Relaxed structures: AgCl

The outermost plane of Ag on both faces of a (001) film of AgCl was replaced by Li, Na or Cu. The film has 8 atoms in its cell. They relaxed, at the in-plane lattice that an earlier step gave it.

A (001) film of AgCl, about 11 Å thick, relaxed in r2SCAN:
8
Lattice="3.9209 0 0 0 3.9209 0 0 0 21.3176" pbc="T T F"
Cl 0 0 6.417
Ag 1.96 1.96 6.619
Ag 0 0 9.184
Cl 1.96 1.96 9.332
Cl 0 0 11.986
Ag 1.96 1.96 12.134
Ag 0 0 14.698
Cl 1.96 1.96 14.901

A (001) film of AgCl, about 11 Å thick, with Li for the outermost Ag, relaxed in r2SCAN:
8
Lattice="3.9209 0 0 0 3.9209 0 0 0 21.4829" pbc="T T F"
Cl 0 0 6.655
Li 1.96 1.96 6.921
Ag 0 0 9.331
Cl 1.96 1.96 9.363
Cl 0 0 12.12
Ag 1.96 1.96 12.152
Li 0 0 14.562
Cl 1.96 1.96 14.828

A (001) film of AgCl, about 11 Å thick, with Na for the outermost Ag, relaxed in r2SCAN:
8
Lattice="3.9209 0 0 0 3.9209 0 0 0 21.4829" pbc="T T F"
Cl 0 0 6.51
Na 1.96 1.96 6.665
Ag 0 0 9.283
Cl 1.96 1.96 9.4
Cl 0 0 12.083
Ag 1.96 1.96 12.2
Na 0 0 14.818
Cl 1.96 1.96 14.973

A (001) film of AgCl, about 11 Å thick, with Cu for the outermost Ag, relaxed in r2SCAN:
8
Lattice="3.9209 0 0 0 3.9209 0 0 0 21.4829" pbc="T T F"
Cl 0 0 6.669
Cu 1.96 1.96 7.067
Ag 0 0 9.305
Cl 1.96 1.96 9.374
Cl 0 0 12.109
Ag 1.96 1.96 12.178
Cu 0 0 14.416
Cl 1.96 1.96 14.814
